Relaxed structures: KScO2

Films of KScO2 with (11-20) faces were cut to different thicknesses. Each has the bulk's composition, and bare surfaces. Indices refer to the conventional cell of the ordered crystal (R-3m). The in-plane lattice was held at the bulk's, and all atoms relaxed.

KScO2 (R-3m), relaxed in LDA (GPAW):
{"group": "R-3m", "cell": {"a": 3.158, "c": 17.896}, "sites": [["K", "3a", 0, 0, 0], ["O", "6c", 0, 0, 0.2266], ["Sc", "3b", 0, 0, 0.5]]}

The (11-20) surface of KScO2 (R-3m), 4.8 Å film, relaxed in LDA (GPAW):
12
Lattice="6.2376 0.0015 0 -1.6001 5.2305 0 0 0 16.1692" pbc="T T F"
K -0.8 2.615 6.23
O 1.649 1.294 6.564
O 2.988 3.938 6.564
Sc 3.119 0.001 6.688
K 0 0 8.085
O 3.934 1.2 8.085
Sc 2.319 2.616 8.085
O 0.704 4.032 8.085
Sc 3.119 0.001 9.482
O 1.649 1.294 9.605
O 2.988 3.938 9.605
K -0.8 2.615 9.939

The (11-20) surface of KScO2 (R-3m), 7.9 Å film, relaxed in LDA (GPAW):
20
Lattice="6.2376 0.0015 0 -1.6001 5.2305 0 0 0 19.3385" pbc="T T F"
K -0.8 2.615 6.175
O 1.625 1.291 6.574
O 3.013 3.941 6.574
Sc 3.119 0.001 6.748
K 0 0 8.042
Sc 2.319 2.616 7.998
O 3.918 1.198 8.079
O 0.719 4.034 8.079
Sc 3.119 0.001 9.669
O 1.606 1.421 9.669
K -0.8 2.615 9.669
O 3.031 3.812 9.669
K 0 0 11.296
O 3.918 1.198 11.26
Sc 2.319 2.616 11.34
O 0.719 4.034 11.26
Sc 3.119 0.001 12.59
O 1.625 1.291 12.765
O 3.013 3.941 12.765
K -0.8 2.615 13.164
